Relaxed structures: Zn8S3Se5

In Zn8S3Se5, one S atom in 9 (site 2 of 3) was replaced by P or Cl. All runs used one cell of 48 atoms, in which the atoms and the lattice relaxed.

P substituting for S (site 2 of 3) in Zn8S3Se5 (R3m), 1 in 9, relaxed in r2SCAN:
48
Lattice="-0.0007 6.8174 0 5.903 3.4081 0 -1.9676 -1.136 -25.6745" pbc="T T T"
Zn 0 2.273 -25.664
Zn 3.935 2.272 -25.664
Zn 1.967 5.681 -25.664
Se 1.967 1.136 -24.805
Se 0 4.545 -24.805
Se 3.935 4.544 -24.805
Zn 1.967 1.136 -22.348
Zn 0 4.545 -22.348
Zn 3.935 4.544 -22.348
S 0 0 -21.64
S 1.967 3.408 -21.64
S 3.934 6.817 -21.642
Zn -0.001 0 -19.303
Zn 1.967 3.408 -19.303
Zn 3.934 6.817 -19.307
Se -0.002 2.273 -18.446
Se 1.967 5.681 -18.446
Se 3.934 9.088 -18.446
Zn -0.012 2.279 -15.99
Zn 1.978 5.688 -15.989
Zn 3.934 9.076 -15.99
Se 1.957 1.141 -15.147
Se 3.934 4.533 -15.147
Se 0.008 4.55 -15.147
Zn -0.036 4.525 -12.64
Zn 3.936 4.586 -12.64
Zn 2.003 7.933 -12.64
S 0 0 -12.004
S 1.968 3.409 -12.004
P 3.935 6.817 -12.002
Zn 0.001 0.001 -9.669
Zn 1.968 3.409 -9.669
Zn 3.936 6.818 -9.68
S 0.01 2.267 -8.92
S 3.936 2.284 -8.92
S 1.958 5.676 -8.92
Zn 0.003 2.271 -6.609
Zn 3.936 2.276 -6.609
Zn 1.965 5.68 -6.609
Se -0.002 4.544 -5.733
Se 3.936 4.547 -5.733
Se 1.97 7.953 -5.733
Zn 1.968 1.136 -3.296
Zn 0 4.545 -3.296
Zn 3.936 4.545 -3.296
Se 0 0 -2.432
Se 1.968 3.409 -2.432
Se 3.935 6.817 -2.433

P substituting for S (site 2 of 3) in Zn8S3Se5 (R3m), 1 in 9, relaxed in PBEsol (doubtful: it relaxed to a cell whose proportions differ from the given one's by over 8%):
48
Lattice="-0.0004 6.7755 0.0001 5.8672 3.3874 0.0003 -1.9566 -1.1296 -25.5289" pbc="T T T"
Zn -0.001 2.258 -25.517
Zn 3.911 2.258 -25.517
Zn 1.955 5.646 -25.516
Se 1.955 1.129 -24.658
Se -0.001 4.516 -24.658
Se 3.91 4.516 -24.658
Zn 1.954 1.129 -22.215
Zn -0.001 4.517 -22.215
Zn 3.91 4.515 -22.215
S -0.001 -0.001 -21.521
S 1.954 3.387 -21.521
S 3.91 6.774 -21.525
Zn -0.001 -0.001 -19.198
Zn 1.954 3.387 -19.198
Zn 3.91 6.775 -19.204
Se -0.003 2.258 -18.343
Se 1.955 5.646 -18.342
Se 3.91 9.031 -18.343
Zn -0.014 2.265 -15.897
Zn 1.967 5.653 -15.896
Zn 3.91 9.019 -15.896
Se 1.943 1.135 -15.051
Se 0.01 4.523 -15.05
Se 3.91 4.503 -15.05
Zn -0.031 4.499 -12.56
Zn 3.911 4.553 -12.56
Zn 1.987 7.887 -12.56
S 0 0 -11.936
S 1.955 3.388 -11.935
P 3.911 6.775 -11.937
Zn 0 0 -9.615
Zn 1.956 3.388 -9.614
Zn 3.912 6.776 -9.629
S 0.007 2.255 -8.878
S 3.912 2.266 -8.878
S 1.949 5.643 -8.878
Zn 0.004 2.257 -6.579
Zn 3.912 2.263 -6.579
Zn 1.952 5.644 -6.579
Se -0.003 4.515 -5.704
Se 3.912 4.521 -5.703
Se 1.959 7.903 -5.703
Zn 1.956 1.129 -3.281
Zn 0 4.517 -3.281
Zn 3.912 4.517 -3.28
Se 0 0 -2.418
Se 1.956 3.388 -2.417
Se 3.911 6.775 -2.417

Cl substituting for S (site 2 of 3) in Zn8S3Se5 (R3m), 1 in 9, relaxed in r2SCAN:
48
Lattice="-0.0002 6.8587 -0.0001 5.9396 3.4292 -0.0003 -1.979 -1.1426 -25.7667" pbc="T T T"
Zn 0.001 2.287 -25.743
Zn 3.961 2.287 -25.743
Zn 1.981 5.716 -25.743
Se 1.981 1.144 -24.901
Se 0.001 4.573 -24.901
Se 3.961 4.573 -24.901
Zn 1.981 1.144 -22.439
Zn 0.001 4.573 -22.439
Zn 3.961 4.573 -22.439
S 0.001 0 -21.743
S 1.981 3.43 -21.743
S 3.96 6.859 -21.744
Zn 0.001 0 -19.417
Zn 1.981 3.43 -19.417
Zn 3.96 6.859 -19.417
Se 0 2.287 -18.55
Se 3.96 2.286 -18.55
Se 1.981 5.716 -18.55
Zn 0.015 2.278 -16.113
Zn 3.96 2.304 -16.113
Zn 1.966 5.707 -16.113
Se -0.011 4.566 -15.234
Se 3.96 4.586 -15.234
Se 1.992 7.995 -15.234
Zn 1.807 1.243 -12.811
Zn 3.96 4.373 -12.812
Zn 0.174 4.673 -12.812
S 0.001 0 -11.987
S 1.98 3.43 -11.987
Cl 3.96 6.859 -12.002
Zn 0 0 -9.614
Zn 1.98 3.429 -9.614
Zn 3.96 6.859 -9.451
S 0.004 2.284 -8.935
S 3.96 2.291 -8.935
S 1.976 5.713 -8.935
Zn 0.006 2.283 -6.579
Zn 3.96 2.293 -6.579
Zn 1.974 5.712 -6.579
Se -0.003 4.571 -5.737
Se 3.96 4.576 -5.737
Se 1.983 8 -5.737
Zn 1.98 1.143 -3.273
Zn -0.001 4.572 -3.273
Zn 3.96 4.573 -3.273
Se 0 0 -2.434
Se 1.98 3.429 -2.434
Se 3.959 6.859 -2.433

Cl substituting for S (site 2 of 3) in Zn8S3Se5 (R3m), 1 in 9, relaxed in PBEsol (doubtful: it relaxed to a cell whose proportions differ from the given one's by over 8%):
48
Lattice="-0.0001 6.8136 -0.0002 5.9006 3.4067 -0.0004 -1.9656 -1.1348 -25.6285" pbc="T T T"
Zn 0.001 2.272 -25.609
Zn 3.935 2.272 -25.609
Zn 1.968 5.679 -25.608
Se 1.968 1.136 -24.766
Se 0.001 4.543 -24.766
Se 3.935 4.543 -24.766
Zn 1.968 1.136 -22.318
Zn 0.001 4.543 -22.318
Zn 3.935 4.543 -22.318
S 0.001 0.001 -21.627
S 1.968 3.408 -21.627
S 3.935 6.814 -21.626
Zn 0.001 0.001 -19.315
Zn 1.968 3.408 -19.315
Zn 3.935 6.814 -19.313
Se 0.002 2.272 -18.447
Se 3.935 2.272 -18.447
Se 1.968 5.679 -18.447
Zn 0.016 2.263 -16.023
Zn 3.935 2.289 -16.024
Zn 1.953 5.67 -16.024
Se -0.011 4.536 -15.147
Se 3.935 4.557 -15.147
Se 1.98 7.943 -15.147
Zn 1.802 1.231 -12.736
Zn 3.934 4.352 -12.736
Zn 0.166 4.638 -12.736
S 0.001 0 -11.917
S 1.968 3.407 -11.917
Cl 3.934 6.814 -11.938
Zn 0 0 -9.562
Zn 1.967 3.407 -9.562
Zn 3.934 6.814 -9.405
S 0.006 2.268 -8.891
S 3.934 2.278 -8.891
S 1.961 5.675 -8.891
Zn 0.004 2.269 -6.55
Zn 3.934 2.276 -6.55
Zn 1.963 5.676 -6.55
Se -0.002 4.541 -5.708
Se 3.934 4.545 -5.708
Se 1.969 7.948 -5.708
Zn 1.967 1.135 -3.26
Zn -0.001 4.542 -3.26
Zn 3.933 4.542 -3.26
Se 0 0 -2.423
Se 1.967 3.407 -2.424
Se 3.933 6.813 -2.423
